Relaxed structures: MgCd2Te3

In MgCd2Te3, every Te atom was replaced by S or Se. Each began in the structure of MgCd2Te3, and the atoms and the lattice relaxed within its symmetry.

MgCd2Te3 (P3m1), relaxed in SCAN (VASP):
{"group": "P3m1", "cell": {"a": 4.605, "c": 11.24}, "sites": [["Cd", "1b", "1/3", "2/3", 0.998], ["Cd", "1c", "2/3", "1/3", 0.3342], ["Mg", "1a", 0, 0, 0.6685], ["Te", "1a", 0, 0, 0.42], ["Te", "1b", "1/3", "2/3", 0.7462], ["Te", "1c", "2/3", "1/3", 0.0832]]}

MgCd2Te3 (P3m1), relaxed in PW91 (SIESTA):
{"group": "P3m1", "cell": {"a": 4.637, "c": 11.327}, "sites": [["Cd", "1b", "1/3", "2/3", 0.9983], ["Cd", "1c", "2/3", "1/3", 0.3346], ["Mg", "1a", 0, 0, 0.6678], ["Te", "1a", 0, 0, 0.4192], ["Te", "1b", "1/3", "2/3", 0.7466], ["Te", "1c", "2/3", "1/3", 0.0834]]}

MgCd2S3 (P3m1), relaxed in LDA (GPAW):
{"group": "P3m1", "cell": {"a": 4.033, "c": 9.838}, "sites": [["Cd", "1b", "1/3", "2/3", 0.9958], ["Cd", "1c", "2/3", "1/3", 0.336], ["Mg", "1a", 0, 0, 0.669], ["S", "1a", 0, 0, 0.4232], ["S", "1b", "1/3", "2/3", 0.7426], ["S", "1c", "2/3", "1/3", 0.0834]]}

MgCd2S3 (P3m1), relaxed in PW91 (SIESTA):
{"group": "P3m1", "cell": {"a": 4.13, "c": 10.092}, "sites": [["Cd", "1b", "1/3", "2/3", 0.9962], ["Cd", "1c", "2/3", "1/3", 0.336], ["Mg", "1a", 0, 0, 0.668], ["S", "1a", 0, 0, 0.4235], ["S", "1b", "1/3", "2/3", 0.7427], ["S", "1c", "2/3", "1/3", 0.0836]]}

MgCd2Se3 (P3m1), relaxed in PBEsol (VASP):
{"group": "P3m1", "cell": {"a": 4.276, "c": 10.434}, "sites": [["Cd", "1b", "1/3", "2/3", 0.9961], ["Cd", "1c", "2/3", "1/3", 0.3357], ["Mg", "1a", 0, 0, 0.6692], ["Se", "1a", 0, 0, 0.4228], ["Se", "1b", "1/3", "2/3", 0.7431], ["Se", "1c", "2/3", "1/3", 0.0833]]}

MgCd2Se3 (P3m1), relaxed in SCAN (VASP):
{"group": "P3m1", "cell": {"a": 4.297, "c": 10.446}, "sites": [["Cd", "1b", "1/3", "2/3", 0.9964], ["Cd", "1c", "2/3", "1/3", 0.3375], ["Mg", "1a", 0, 0, 0.6686], ["Se", "1a", 0, 0, 0.4231], ["Se", "1b", "1/3", "2/3", 0.7411], ["Se", "1c", "2/3", "1/3", 0.0832]]}

MgCd2Se3 (P3m1), relaxed in PW91 (SIESTA):
{"group": "P3m1", "cell": {"a": 4.321, "c": 10.558}, "sites": [["Cd", "1b", "1/3", "2/3", 0.9966], ["Cd", "1c", "2/3", "1/3", 0.3356], ["Mg", "1a", 0, 0, 0.6683], ["Se", "1a", 0, 0, 0.4225], ["Se", "1b", "1/3", "2/3", 0.7436], ["Se", "1c", "2/3", "1/3", 0.0834]]}
